Tetragonal Y3ZnAl2 from first principles

Y3ZnAl2 was modelled from Sc3ZnAl2 (P4/mmm) by replacing Sc by Y.

How was it computed?
Structure relaxed by r2SCAN in a DFT program. Relaxed separately: the hybrid HSE06.

Computing times, on virtual CPUs of a shared Intel Xeon server
Method | k-points | One run
r2SCAN | 12×12×4 | 52 s on 1 CPU
r2SCAN+rVV10+SOC | 12×12×4 | 87 s on 2 CPUs
HSE06 | 10×10×3 | 67 s on 4 CPUs
One run is the wall time to compute the 6-atom cell from scratch, at fixed geometry with those k-points, plus any analysis of its bands, orbitals and charges, which differs between methods.

The plasma energy is the unscreened one, from the bands' slopes on the Fermi surface, which was sampled on a fine grid of its own, and not on the k-mesh. It is not the plasmon's energy, which is shifted by transitions between bands. Among metals that have been measured, Drude fits to optical data mostly come within 10% of such values for simple and noble metals. They are up to about 40% lower for transition metals and their compounds, and lower still for strongly correlated ones. The mean over directions is a root mean square. The resistivity is only the part that phonons cause in a perfect, ordered crystal, by the Boltzmann equation with harmonic phonons and no thermal expansion. In tests, half of 74 compounds measured 1.1 to 2 times r2SCAN's value, or 1.2 to 2.1 times PBEsol's, in part from their defects. A quarter measured more, carbides often several times as much, and a few about a third less than was computed. The mean over directions is the inverse of the mean conductivity, and is near a polycrystal's value. HSE06 tends to make a metal's bands too wide and its moments too large, so a GGA is often nearer to measurement.

Where are the atoms?
data_Y3ZnAl2
_symmetry_space_group_name_H-M 'P4/mmm'
_symmetry_Int_Tables_number 123
_cell_length_a 3.555
_cell_length_b 3.555
_cell_length_c 10.998
_cell_angle_alpha 90
_cell_angle_beta 90
_cell_angle_gamma 90
loop_
_atom_site_label
_atom_site_fract_x
_atom_site_fract_y
_atom_site_fract_z
Al1 0.5 0.5 0.1715
Y1 0 0 0
Y2 0 0 0.3397
Zn1 0.5 0.5 0.5

What does the calculation predict?
Property | r2SCAN | HSE06
Formation energy (eV/atom) | −0.454 | −0.476
Volume per atom (Å³) | 23.17 | 23.22
Resistivity from phonons at 300 K (mean over directions), in μΩ cm | 31.3 | n/a
Drude plasma energy (mean over directions), in eV | 3.33 | n/a

It has no band gap in r2SCAN, and the states at the Fermi level are mainly Y d. It has none in HSE06 either.

What is known of its stability?
At 0 K, r2SCAN finds no imaginary vibration in a supercell of 192 atoms.